Relaxed structures: PdPt2Te3

In PdPt2Te3, every Te atom was replaced by S or Se. Each began in the structure of PdPt2Te3, and the atoms and the lattice relaxed within its symmetry.

PdPt2Te3 (Cmc21), relaxed in PBE (GPAW):
{"group": "Cmc2_1", "cell": {"a": 4.228, "b": 22.116, "c": 5.681}, "sites": [["Pd", "4a", 0, 0.3324, 0.4934], ["Pt", "4a", 0, 0.0022, 0.5134], ["Pt", "4a", 0, 0.3342, 0.9928], ["Te", "4a", 0, 0.1107, 0.2615], ["Te", "4a", 0, 0.2217, 0.7288], ["Te", "4a", 0, 0.4447, 0.2601]]}

PdPt2Se3 (Cmc21), held on the lattice of PdPt2Te3, relaxed in PBE (GPAW):
{"group": "Cmc2_1", "cell": {"a": 4.228, "b": 22.115, "c": 5.682}, "sites": [["Pd", "4a", 0, 0.3367, 0.08], ["Pt", "4a", 0, 0.0006, 0.8733], ["Pt", "4a", 0, 0.337, 0.5796], ["Se", "4a", 0, 0.0952, 0.1243], ["Se", "4a", 0, 0.2268, 0.9775], ["Se", "4a", 0, 0.4506, 0.1153]]}
